Relaxed structures: Hg2SeTe

Hydrostatic pressure was applied to Hg2SeTe. The atoms and the lattice relaxed at each pressure.

Hg2SeTe (R3m), at 1.5 GPa, relaxed in PBEsol (VASP):
{"group": "R3m", "cell": {"a": 4.434, "c": 21.727}, "sites": [["Hg", "3a", 0, 0, 0.0049], ["Hg", "3a", 0, 0, 0.4954], ["Se", "3a", 0, 0, 0.1258], ["Te", "3a", 0, 0, 0.6239]]}

Hg2SeTe (R3m), at 3 GPa, relaxed in PBEsol (VASP):
{"group": "R3m", "cell": {"a": 4.395, "c": 21.541}, "sites": [["Hg", "3a", 0, 0, 0.005], ["Hg", "3a", 0, 0, 0.4953], ["Se", "3a", 0, 0, 0.126], ["Te", "3a", 0, 0, 0.6237]]}

Hg2SeTe (R3m), at 6 GPa, relaxed in PBEsol (VASP):
{"group": "R3m", "cell": {"a": 4.33, "c": 21.227}, "sites": [["Hg", "3a", 0, 0, 0.5051], ["Hg", "3a", 0, 0, 0.9947], ["Se", "3a", 0, 0, 0.8736], ["Te", "3a", 0, 0, 0.3766]]}
